Computed properties of Sn2PbSeTe2 (P-3m1)

Sn2PbSeTe2 was modelled from Sn2GeSeTe2 (P-3m1; itself made from Sn2GeTe3 by substitution) by replacing Ge by Pb.

Method
Structure relaxed by PBE in the program VASP. Also run on that structure: the hybrid HSE03 (VASP). Relaxed separately: the machine-learned potential PET-OMAD-S.

Computing times, on virtual CPUs of a shared server
Method | k-points | One run
PBE (VASP) | 10×10×4 | 6.4 min on 1 CPU
TPSS (VASP) | 10×10×4 | 11 min on 1 CPU
HSE03 (VASP) | 6×6×2 | 15 min on 2 CPUs
PET-OMAD-S | n/a | under 1 s on 1 CPU
One run is the wall time to compute the 6-atom cell from scratch, at fixed geometry with those k-points, plus any analysis of its bands, orbitals and charges, which differs between methods.

Spin-orbit coupling is left out of the properties listed below, though the crystal holds Pb and Te.

Structure
data_Sn2PbSeTe2
_symmetry_space_group_name_H-M 'P-3m1'
_symmetry_Int_Tables_number 164
_cell_length_a 4.485
_cell_length_b 4.485
_cell_length_c 10.991
_cell_angle_alpha 90
_cell_angle_beta 90
_cell_angle_gamma 120
loop_
_atom_site_label
_atom_site_fract_x
_atom_site_fract_y
_atom_site_fract_z
Pb1 0 0 0.5
Se1 0 0 0
Sn1 0.6667 0.3333 0.1489
Te1 0.3333 0.6667 0.3192

Sn has 3 Se at 3.06 and 3 Te at 3.19 Å.

Properties
Property | PBE | HSE03 | PET-OMAD-S
Band gap (eV) | 0.13 | 0.34 | n/a
Formation energy (eV/atom) | −0.368 | n/a | −0.364
Volume per atom (Å³) | 31.90 | n/a | 30.09
Bulk modulus (GPa) | n/a | n/a | 44

The PBE gap is so narrow that the bands may be crossed or inverted.

Stability
At 0 K, PET-OMAD-S finds no imaginary vibration in a supercell of 24 atoms.